Relaxed structures: In3GaSe3S

Biaxial strain was applied to In3GaSe3S in the (0001) plane. Positive strain is tensile. Indices refer to the conventional cell of the ordered crystal (P3m1). The atoms and the rest of the lattice relaxed, so that the only stress is the imposed one.

In3GaSe3S (P3m1), +0.75% biaxial strain in the (0001) plane, relaxed in PBE+D3(BJ) (VASP):
{"group": "P3m1", "cell": {"a": 3.954, "c": 16.376}, "sites": [["Ga", "1c", "2/3", "1/3", 0.8299], ["In", "1b", "1/3", "2/3", 0.1661], ["In", "1b", "1/3", "2/3", 0.3363], ["In", "1c", "2/3", "1/3", 0.6691], ["S", "1b", "1/3", "2/3", 0.5996], ["Se", "1b", "1/3", "2/3", 0.8972], ["Se", "1c", "2/3", "1/3", 0.0845], ["Se", "1c", "2/3", "1/3", 0.4174]]}

In3GaSe3S (P3m1), +1.5% biaxial strain in the (0001) plane, relaxed in PBE+D3(BJ) (VASP):
{"group": "P3m1", "cell": {"a": 3.983, "c": 16.297}, "sites": [["Ga", "1c", "2/3", "1/3", 0.8302], ["In", "1b", "1/3", "2/3", 0.1656], ["In", "1b", "1/3", "2/3", 0.3368], ["In", "1c", "2/3", "1/3", 0.6686], ["S", "1b", "1/3", "2/3", 0.5999], ["Se", "1b", "1/3", "2/3", 0.8971], ["Se", "1c", "2/3", "1/3", 0.0847], ["Se", "1c", "2/3", "1/3", 0.4172]]}

In3GaSe3S (P3m1), +2.25% biaxial strain in the (0001) plane, relaxed in PBE+D3(BJ) (VASP):
{"group": "P3m1", "cell": {"a": 4.013, "c": 16.205}, "sites": [["Ga", "1c", "2/3", "1/3", 0.8305], ["In", "1b", "1/3", "2/3", 0.1652], ["In", "1b", "1/3", "2/3", 0.3375], ["In", "1c", "2/3", "1/3", 0.6678], ["S", "1b", "1/3", "2/3", 0.5999], ["Se", "1b", "1/3", "2/3", 0.8969], ["Se", "1c", "2/3", "1/3", 0.0848], ["Se", "1c", "2/3", "1/3", 0.4174]]}

In3GaSe3S (P3m1), +2.25% biaxial strain in the (0001) plane, other dimensions held, relaxed in PBE+D3(BJ) (VASP):
{"group": "P3m1", "cell": {"a": 4.013, "c": 16.452}, "sites": [["Ga", "1c", "2/3", "1/3", 0.8295], ["In", "1b", "1/3", "2/3", 0.1662], ["In", "1b", "1/3", "2/3", 0.3364], ["In", "1c", "2/3", "1/3", 0.6689], ["S", "1b", "1/3", "2/3", 0.6016], ["Se", "1b", "1/3", "2/3", 0.8953], ["Se", "1c", "2/3", "1/3", 0.0868], ["Se", "1c", "2/3", "1/3", 0.4154]]}
